Hexagonal Au2Cu3In from first principles

The starting structure is that of Au (P6_3/mmc), with 1/2 of the Au replaced by Cu and 1/6 of the Au replaced by In in one ordered arrangement.

How was it computed?
Structure relaxed by r2SCAN in our DFT code. Relaxed separately: PBEsol (our DFT code).

Computing times, on virtual CPUs of a shared AMD EPYC server
Method | k-points | One run
r2SCAN (our DFT code) | 9×9×9 | 74 s on 1 CPU
PBEsol (our DFT code) | 9×9×9 | 43 s on 1 CPU
rSCAN (GPAW) | 9×9×9 | not given
HSE06 (our DFT code) | 7×7×7 | 72 s on 4 CPUs
HISS (our DFT code) | 7×7×7 | 74 s on 4 CPUs
One run is the wall time to compute the 6-atom cell from scratch, at fixed geometry with those k-points, plus any analysis of its bands, orbitals and charges, which differs between methods.

The plasma energy is the unscreened one, from the bands' slopes on the Fermi surface, which was sampled on a fine grid of its own, and not on the k-mesh. It is not the plasmon's energy, which is shifted by transitions between bands. Among metals that have been measured, Drude fits to optical data mostly come within 10% of such values for simple and noble metals. They are up to about 40% lower for transition metals and their compounds, and lower still for strongly correlated ones. The mean over directions is a root mean square. Spin-orbit coupling can matter with Au: in tests on metals with 5d elements, it lowered the plasma energy by 5% typically and 17% at most. The product ρλ of resistivity and mean free path follows from the Fermi surface alone, which was sampled on a fine grid of its own, and not on the k-mesh. It assumes one mean free path λ for all electrons, and gives neither ρ nor λ by itself. The smaller it is, the less resistivity a thin film's or wire's surfaces add. As a guide to real films it is rough: among metals that have been measured, fits to resistivity against thickness match it for some, and are larger for most, at times tenfold. The mean over directions is a harmonic one. Spin-orbit coupling can matter with Au: in tests on W and Pt, it raised ρλ by 10 to 25%.

Where are the atoms?
Hexagonal, P-62m (No. 189), with a = 4.940 Å, c = 4.353 Å
Cu 3f (0, 0.3400, 0)
In 1b (0, 0, 1/2)
Au 2d (1/3, 2/3, 1/2)

What does the calculation predict?
Formation energy (eV/atom): r2SCAN gives −0.003, PBEsol gives −0.003
Volume per atom (Å³): r2SCAN gives 15.33, PBEsol gives 15.03
Drude plasma energy (mean over directions), in eV: r2SCAN gives 7.73, PBEsol gives 7.56
Resistivity times mean free path, ρλ (mean over directions), in 10⁻¹⁶ Ω m²: r2SCAN gives 8.90, PBEsol gives 8.93

It has no band gap in r2SCAN. It has none in HSE06 or HISS either. TM in the program VASP has no result, as its relaxation didn't settle in 14 steps.

What is known of its stability?
At 0 K, PBEsol in the program VASP finds no imaginary vibration at the zone centre, though the machine-learned potential PET-MAD-S 1.6 finds a vibration that is very soft or unstable.